Relaxed structures: MnFePtCo

Biaxial strain was applied to MnFePtCo in the (100) plane. Positive strain is tensile. Indices refer to the conventional cell of the ordered crystal (Pmmm). On the tetragonal axes of the simpler crystal in which Mn and Fe aren't told apart, (100) is of the type {001}. The atoms and the rest of the lattice relaxed, so that the only stress is the imposed one.

MnFePtCo (Pmmm), spin-polarized, relaxed in PBE (VASP):
{"group": "Pmmm", "cell": {"a": 3.627, "b": 3.731, "c": 3.733}, "sites": [["Co", "1f", 0.5, 0.5, 0], ["Fe", "1a", 0, 0, 0], ["Mn", "1g", 0, 0.5, 0.5], ["Pt", "1d", 0.5, 0, 0.5]]}

MnFePtCo (Pmmm), -1% biaxial strain in the (100) plane, spin-polarized, relaxed in PBEsol (Quantum ESPRESSO):
{"group": "Pmmm", "cell": {"a": 3.617, "b": 3.624, "c": 7.246}, "sites": [["Co", "2r", 0, 0.5, 0.2501], ["Fe", "1a", 0, 0, 0], ["Fe", "1c", 0, 0, 0.5], ["Mn", "1f", 0.5, 0.5, 0], ["Mn", "1h", 0.5, 0.5, 0.5], ["Pt", "2s", 0.5, 0, 0.25]]}

MnFePtCo (Pmmm), -1% biaxial strain in the (100) plane, spin-polarized, relaxed in PBE (VASP):
{"group": "Pmmm", "cell": {"a": 3.662, "b": 3.693, "c": 3.696}, "sites": [["Co", "1e", 0, 0.5, 0], ["Fe", "1b", 0.5, 0, 0], ["Mn", "1h", 0.5, 0.5, 0.5], ["Pt", "1c", 0, 0, 0.5]]}

MnFePtCo (Pmmm), -0.5% biaxial strain in the (100) plane, spin-polarized, relaxed in PBEsol (Quantum ESPRESSO):
{"group": "Pmmm", "cell": {"a": 3.607, "b": 3.635, "c": 3.642}, "sites": [["Co", "1c", 0, 0, 0.5], ["Fe", "1b", 0.5, 0, 0], ["Mn", "1h", 0.5, 0.5, 0.5], ["Pt", "1e", 0, 0.5, 0]]}

MnFePtCo (Pmmm), -0.5% biaxial strain in the (100) plane, spin-polarized, relaxed in PBE (VASP):
{"group": "Pmmm", "cell": {"a": 3.645, "b": 3.712, "c": 3.715}, "sites": [["Co", "1f", 0.5, 0.5, 0], ["Fe", "1a", 0, 0, 0], ["Mn", "1g", 0, 0.5, 0.5], ["Pt", "1d", 0.5, 0, 0.5]]}

MnFePtCo (Pmmm), +0.5% biaxial strain in the (100) plane, spin-polarized, relaxed in PBEsol (Quantum ESPRESSO):
{"group": "Pmmm", "cell": {"a": 3.575, "b": 3.672, "c": 3.678}, "sites": [["Co", "1c", 0, 0, 0.5], ["Fe", "1b", 0.5, 0, 0], ["Mn", "1h", 0.5, 0.5, 0.5], ["Pt", "1e", 0, 0.5, 0]]}

MnFePtCo (Pmmm), +0.5% biaxial strain in the (100) plane, spin-polarized, relaxed in PBE (VASP):
{"group": "Pmmm", "cell": {"a": 3.61, "b": 3.749, "c": 3.752}, "sites": [["Co", "1f", 0.5, 0.5, 0], ["Fe", "1a", 0, 0, 0], ["Mn", "1g", 0, 0.5, 0.5], ["Pt", "1d", 0.5, 0, 0.5]]}

MnFePtCo (Pmmm), +1% biaxial strain in the (100) plane, spin-polarized, relaxed in PBEsol (Quantum ESPRESSO):
{"group": "Pmmm", "cell": {"a": 3.559, "b": 3.69, "c": 3.697}, "sites": [["Co", "1c", 0, 0, 0.5], ["Fe", "1b", 0.5, 0, 0], ["Mn", "1h", 0.5, 0.5, 0.5], ["Pt", "1e", 0, 0.5, 0]]}

MnFePtCo (Pmmm), +1% biaxial strain in the (100) plane, spin-polarized, relaxed in PBE (VASP):
{"group": "Pmmm", "cell": {"a": 3.768, "b": 3.771, "c": 7.185}, "sites": [["Co", "2s", 0.5, 0, 0.25], ["Fe", "1a", 0, 0, 0], ["Fe", "1c", 0, 0, 0.5], ["Mn", "1f", 0.5, 0.5, 0], ["Mn", "1h", 0.5, 0.5, 0.5], ["Pt", "2r", 0, 0.5, 0.25]]}

MnFePtCo (Pmmm), +1% biaxial strain in the (100) plane, other dimensions held, spin-polarized, relaxed in PBEsol (Quantum ESPRESSO):
{"group": "Pmmm", "cell": {"a": 3.69, "b": 3.697, "c": 7.184}, "sites": [["Co", "2r", 0, 0.5, 0.2501], ["Fe", "1a", 0, 0, 0], ["Fe", "1c", 0, 0, 0.5], ["Mn", "1f", 0.5, 0.5, 0], ["Mn", "1h", 0.5, 0.5, 0.5], ["Pt", "2s", 0.5, 0, 0.25]]}
